Crystal record: Mo5V3 (Cmmm)

This crystal was modelled from Mo5Cr3 (Cmmm) by replacing Cr by V.

VASP relaxed the cell in PBEsol, with PBE PAW potentials (V_sv, Mo_sv), a 500 eV cutoff, Gaussian smearing of 0.1 eV. A copy was also relaxed with the machine-learned potential MACE-MPA-0.

Computing times, on virtual CPUs of a shared Intel Xeon server
Method | k-points | One run
PBEsol (VASP) | 7×7×9 | not given
r2SCAN (GPAW) | 7×7×9 | 4.7 min on 8 CPUs
TASK (VASP) | 7×7×9 | not given
MACE-MPA-0 | n/a | under 1 s on 1 CPU
One run is the wall time to compute the 8-atom cell from scratch, at fixed geometry with those k-points, plus any analysis of its bands, orbitals and charges, which differs between methods.

The density of states is a broadened average over interpolated bands, and can be 20% or more from the value at the Fermi level itself.

Property | Method and value
Formation energy (eV/atom) | PBEsol gives −0.123, MACE-MPA-0 gives −0.115
Volume per atom (Å³) | PBEsol gives 14.37, MACE-MPA-0 gives 14.87
Bulk modulus (GPa) | MACE-MPA-0 gives 283
Density of states at E_F (states/eV per atom) | PBEsol gives 0.51

It has no band gap in PBEsol, and the states at the Fermi level are mainly Mo d and V d.

At 0 K, MACE-MPA-0 finds no imaginary vibration in a supercell of 64 atoms.

The crystal is orthorhombic (Cmmm). Its primitive cell in extended XYZ format, in Å:
8
Lattice="3.0627 -4.3328 0 3.0627 4.3328 0 0 0 4.3319" pbc="T T T"
V 3.063 0 0
V 3.063 -2.147 2.166
V 3.063 2.147 2.166
Mo 0 0 0
Mo 1.531 2.166 0
Mo 1.531 -2.166 0
Mo 1.551 0 2.166
Mo 4.575 0 2.166